Crystal record: CuCoAsO4 (Cmcm)

The starting structure is that of LiNiPO4 (Cmcm), with Ni replaced by Co, P replaced by As, and Li replaced by Cu.

VASP relaxed the atoms and the lattice in PBE+U, with PBE PAW potentials (O, Co, Cu, As), a 520 eV cutoff, Gaussian smearing of 0.05 eV, U = 3.32 eV on Co d and 5×4×3 k-points along the computed cell's own vectors. r2SCAN was run once at that geometry, with no U, from the same starting spins. The spins are collinear and spin–orbit coupling is left out, so no moment has an orbital part. An atom's moment is the part within a sphere round it, so the atoms' moments needn't add up to the cell's. In a test, such moments on V to Ni lay typically 0.2 to 0.4 μB from measured ordered moments. In a test, a search of spin orders like the one below ended with antiparallel spins for three in four known antiferromagnets, and with parallel ones for seven in eight ferromagnets.

Computing times, on virtual CPUs of a shared Intel Xeon server
Method | k-points | Work | Runs | Total CPU time
PBE+U (VASP) | 5×4×3 | 1 cell of 28 atoms, relaxed | 10 | 15 h
r2SCAN (VASP) | 5×4×3 | 1 cell of 28 atoms, fixed geometry | 1 | 2.5 h
A total includes any relaxation, mostly from another method's geometry, and further runs for band edges, spin states, other properties or references, whose cells and meshes can differ.

In a metal, r2SCAN tends to overstate moments. The PBE+U formation energy is against the pure elements, each relaxed by the same method but with no U on Co. It includes the fitted corrections of Wang et al. (2021) that the Materials Project uses: −0.687 eV for each O and −1.638 eV for each Co. In a test on known compounds, such values lay typically 0.05 eV per atom from measured enthalpies, and over 0.18 in one case of ten. It doesn't show whether the crystal is stable against other compounds.

The crystal is orthorhombic (Cmcm). Its 28-atom cell in fractional coordinates:
a, b, c = 5.233, 6.461, 9.551 Å; α, β, γ = 90°, 84.79°, 90°
O 0.0988 0.5317 0.6337
O 0.0988 0.9683 0.6337
O 0.4012 0.0317 0.8663
O 0.4012 0.4683 0.8663
O 0.8404 0.75 0.8924
O 0.5816 0.75 0.6336
O 0.9184 0.25 0.8664
O 0.6596 0.25 0.6076
O 0.5988 0.5317 0.1337
O 0.5988 0.9683 0.1337
O 0.9012 0.0317 0.3663
O 0.9012 0.4683 0.3663
O 0.3404 0.75 0.3924
O 0.0816 0.75 0.1336
O 0.4184 0.25 0.3664
O 0.1596 0.25 0.1076
Co 0.75 0.5 0.75
Co 0.75 0 0.75
Co 0.25 0.5 0.25
Co 0.25 0 0.25
Cu 0.2798 0.75 0.9067
Cu 0.2202 0.25 0.5933
Cu 0.7798 0.75 0.4067
Cu 0.7202 0.25 0.0933
As 0.2703 0.75 0.5766
As 0.2297 0.25 0.9234
As 0.7703 0.75 0.0766
As 0.7297 0.25 0.4234

Spin moments in μB, in the same order of atoms:
PBE+U: 0.03 0.03 0.03 0.03 0.03 0.04 0.04 0.03 −0.03 −0.03 −0.03 −0.03 −0.03 −0.04 −0.04 −0.03 2.73 2.73 −2.73 −2.73 0.01 0.01 −0.01 −0.01 0.01 0.01 −0.01 −0.01
r2SCAN: 0.04 0.04 0.04 0.04 0.04 0.05 0.05 0.04 −0.04 −0.04 −0.04 −0.04 −0.04 −0.05 −0.05 −0.04 2.68 2.68 −2.68 −2.68 0.01 0.01 −0.01 −0.01 0.01 0.01 −0.01 −0.01

Net spin moment of the 28-atom cell: PBE+U gives 0.00 μB, r2SCAN gives 0.00 μB
Formation energy: PBE+U gives −1.333 eV/atom
Volume: PBE+U gives 11.48 Å³ per atom

In PBE+U the state given has antiparallel spins that cancel, and no gap or one of under 0.1 eV. Its spins started with sizes of 4 μB on Co. The cell was doubled to hold this order. The crystal was first relaxed from a start with parallel spins, and two other patterns of signs were then tried at that geometry. The lower lay 6 meV per atom of Co below the first state, so it was relaxed in its turn and is the one given. The first had parallel spins, with a net moment of 12.03 μB for this cell. So small a difference leaves the true order open. The relaxation kept the symmetry of the atoms and their starting spins. Any distortions of under 0.02 Å were then averaged out.